Relaxed structures: BeTe

The crystal structure of BeTe was changed from zinc blende to wurtzite, P63/mmc or rocksalt. The composition was held, and the atoms and the lattice relaxed within each structure's symmetry.

BeTe (P63mc), relaxed in rSCAN (GPAW):
{"group": "P6_3mc", "cell": {"a": 3.982, "c": 6.579}, "sites": [["Be", "2b", "1/3", "2/3", 0.0004], ["Te", "2b", "1/3", "2/3", 0.3737]]}

BeTe (Fm-3m), unstable to distortion according to a learned potential, relaxed in rSCAN (GPAW):
{"group": "Fm-3m", "cell": {"a": 5.365}, "sites": [["Be", "4a", 0, 0, 0], ["Te", "4b", 0, 0, 0.5]]}
